Relaxed structures: Y9In3O2

In Y9In3O2, one In atom in 6 (site 1 of 2) was replaced by Cd or Pb. All runs used one cell of 28 atoms, in which the atoms and the lattice relaxed.

Y9In3O2 (P-3m1), relaxed in HSE06:
{"group": "P-3m1", "cell": {"a": 6.797, "c": 8.389}, "sites": [["In", "1a", 0, 0, 0], ["In", "2d", "1/3", "2/3", 0.6683], ["O", "2d", "1/3", "2/3", 0.1559], ["Y", "3e", 0, 0.5, 0], ["Y", "6i", 0.1692, 0.3384, 0.331]]}

Y9In3O2 (P-3m1), relaxed in HISS:
{"group": "P-3m1", "cell": {"a": 6.8, "c": 8.395}, "sites": [["In", "1a", 0, 0, 0], ["In", "2d", "1/3", "2/3", 0.6683], ["O", "2d", "1/3", "2/3", 0.1554], ["Y", "3e", 0, 0.5, 0], ["Y", "6i", 0.169, 0.338, 0.3309]]}

Cd substituting for In (site 1 of 2) in Y9In3O2 (P-3m1), 1 in 6, relaxed in r2SCAN:
{"group": "P-3m1", "cell": {"a": 6.809, "c": 16.715}, "sites": [["Cd", "1a", 0, 0, 0], ["In", "1b", 0, 0, 0.5], ["In", "2d", "1/3", "2/3", 0.3331], ["In", "2d", "1/3", "2/3", 0.8338], ["O", "2d", "1/3", "2/3", 0.0788], ["O", "2d", "1/3", "2/3", 0.5788], ["Y", "3e", 0, 0.5, 0], ["Y", "3f", 0, 0.5, 0.5], ["Y", "6i", 0.1687, 0.3373, 0.1653], ["Y", "6i", 0.1688, 0.3375, 0.6655]]}

Cd substituting for In (site 1 of 2) in Y9In3O2 (P-3m1), 1 in 6, relaxed in PBEsol:
{"group": "P-3m1", "cell": {"a": 6.729, "c": 16.488}, "sites": [["Cd", "1a", 0, 0, 0], ["In", "1b", 0, 0, 0.5], ["In", "2d", "1/3", "2/3", 0.3331], ["In", "2d", "1/3", "2/3", 0.8337], ["O", "2d", "1/3", "2/3", 0.0798], ["O", "2d", "1/3", "2/3", 0.5799], ["Y", "3e", 0, 0.5, 0], ["Y", "3f", 0, 0.5, 0.5], ["Y", "6i", 0.1686, 0.3372, 0.1652], ["Y", "6i", 0.1687, 0.3374, 0.6656]]}

Cd substituting for In (site 1 of 2) in Y9In3O2 (P-3m1), 1 in 6, relaxed in HSE06:
{"group": "P-3m1", "cell": {"a": 6.806, "c": 16.73}, "sites": [["Cd", "1a", 0, 0, 0], ["In", "1b", 0, 0, 0.5], ["In", "2d", "1/3", "2/3", 0.3334], ["In", "2d", "1/3", "2/3", 0.8341], ["O", "2d", "1/3", "2/3", 0.0787], ["O", "2d", "1/3", "2/3", 0.5785], ["Y", "3e", 0, 0.5, 0], ["Y", "3f", 0, 0.5, 0.5], ["Y", "6i", 0.1691, 0.3382, 0.1652], ["Y", "6i", 0.1692, 0.3385, 0.6653]]}

Pb substituting for In (site 1 of 2) in Y9In3O2 (P-3m1), 1 in 6, relaxed in r2SCAN:
{"group": "P-3m1", "cell": {"a": 6.806, "c": 16.771}, "sites": [["In", "1b", 0, 0, 0.5], ["In", "2d", "1/3", "2/3", 0.3342], ["In", "2d", "1/3", "2/3", 0.8337], ["O", "2d", "1/3", "2/3", 0.078], ["O", "2d", "1/3", "2/3", 0.578], ["Pb", "1a", 0, 0, 0], ["Y", "3e", 0, 0.5, 0], ["Y", "3f", 0, 0.5, 0.5], ["Y", "6i", 0.1687, 0.3374, 0.6657], ["Y", "6i", 0.1691, 0.3382, 0.1663]]}

Pb substituting for In (site 1 of 2) in Y9In3O2 (P-3m1), 1 in 6, relaxed in PBEsol:
{"group": "P-3m1", "cell": {"a": 6.73, "c": 16.531}, "sites": [["In", "1b", 0, 0, 0.5], ["In", "2d", "1/3", "2/3", 0.3343], ["In", "2d", "1/3", "2/3", 0.8337], ["O", "2d", "1/3", "2/3", 0.0794], ["O", "2d", "1/3", "2/3", 0.5792], ["Pb", "1a", 0, 0, 0], ["Y", "3e", 0, 0.5, 0], ["Y", "3f", 0, 0.5, 0.5], ["Y", "6i", 0.1687, 0.3373, 0.6655], ["Y", "6i", 0.169, 0.3379, 0.1661]]}

Pb substituting for In (site 1 of 2) in Y9In3O2 (P-3m1), 1 in 6, relaxed in HSE06:
{"group": "P-3m1", "cell": {"a": 6.792, "c": 16.822}, "sites": [["In", "1b", 0, 0, 0.5], ["In", "2d", "1/3", "2/3", 0.3348], ["In", "2d", "1/3", "2/3", 0.8343], ["O", "2d", "1/3", "2/3", 0.0773], ["O", "2d", "1/3", "2/3", 0.5774], ["Pb", "1a", 0, 0, 0], ["Y", "3e", 0, 0.5, 0], ["Y", "3f", 0, 0.5, 0.5], ["Y", "6i", 0.1692, 0.3384, 0.6657], ["Y", "6i", 0.1696, 0.3392, 0.1661]]}

Pb substituting for In (site 1 of 2) in Y9In3O2 (P-3m1), 1 in 6, relaxed in HISS:
{"group": "P-3m1", "cell": {"a": 6.795, "c": 16.821}, "sites": [["In", "1b", 0, 0, 0.5], ["In", "2d", "1/3", "2/3", 0.3347], ["In", "2d", "1/3", "2/3", 0.8343], ["O", "2d", "1/3", "2/3", 0.0772], ["O", "2d", "1/3", "2/3", 0.5772], ["Pb", "1a", 0, 0, 0], ["Y", "3e", 0, 0.5, 0], ["Y", "3f", 0, 0.5, 0.5], ["Y", "6i", 0.169, 0.338, 0.6657], ["Y", "6i", 0.1694, 0.3388, 0.1661]]}
